HfZr2N4 (Imma)

This crystal was built from Hf3N4 (Fd-3m) by replacing 66.7% of the Hf by Zr in an ordered pattern.

The geometry is from PBEsol (VASP, 520 eV cutoff) under symmetry constraints. Single-point runs followed with the hybrid HSE06@PBE (GPAW) and r2SCAN (Quantum ESPRESSO). Values from the machine-learned potential PET-MAD-S 1.6 follow a separate relaxation.

Computing times, on virtual CPUs of a shared server
Method | k-points | One run
PBEsol (VASP) | 5×5×5 | not given
r2SCAN (Quantum ESPRESSO) | 5×5×5 | 14 min on 12 CPUs
HSE06@PBE (GPAW) | 3×3×3 | not given
PET-MAD-S 1.6 | n/a | under 1 s on 1 CPU
One run is the wall time to compute the 14-atom cell from scratch, at fixed geometry with those k-points, plus any analysis of its bands, orbitals and charges, which differs between methods.

The HSE06@PBE k-mesh misses a band edge, which was reached by a step of 0.13 eV along the PBEsol bands.

data_HfZr2N4
_symmetry_space_group_name_H-M 'Imma'
_symmetry_Int_Tables_number 74
_cell_length_a 6.383
_cell_length_b 6.416
_cell_length_c 9.052
_cell_angle_alpha 90
_cell_angle_beta 90
_cell_angle_gamma 90
loop_
_atom_site_label
_atom_site_fract_x
_atom_site_fract_y
_atom_site_fract_z
N1 0.235 0.75 0.0094
N2 0 0.5181 0.2428
Hf1 0.25 0.25 0.75
Zr1 0 0 0
Zr2 0 0.25 0.3749

Hf has 6 N at 2.18 Å.

Property | Method and value
Band gap (eV) | PBEsol gives 0.57, HSE06@PBE gives 1.82, r2SCAN gives 0.94
Formation energy (eV/atom) | PBEsol gives −1.711, PET-MAD-S 1.6 gives −1.886
Volume per atom (Å³) | PBEsol gives 13.24, PET-MAD-S 1.6 gives 13.37
Bulk modulus (GPa) | PET-MAD-S 1.6 gives 221
Harmonic-mean electron mass (m_e) | PBEsol gives 0.244

In PBEsol the gap is indirect; the valence edge is mainly N p; the conduction edge is mainly Zr d and Hf d.

At 0 K, PET-MAD-S 1.6 finds no imaginary vibration at the zone centre. Its PBEsol energy of mixing from Hf3N4 and Zr3N4 in the Fd-3m structure is −6 meV/atom.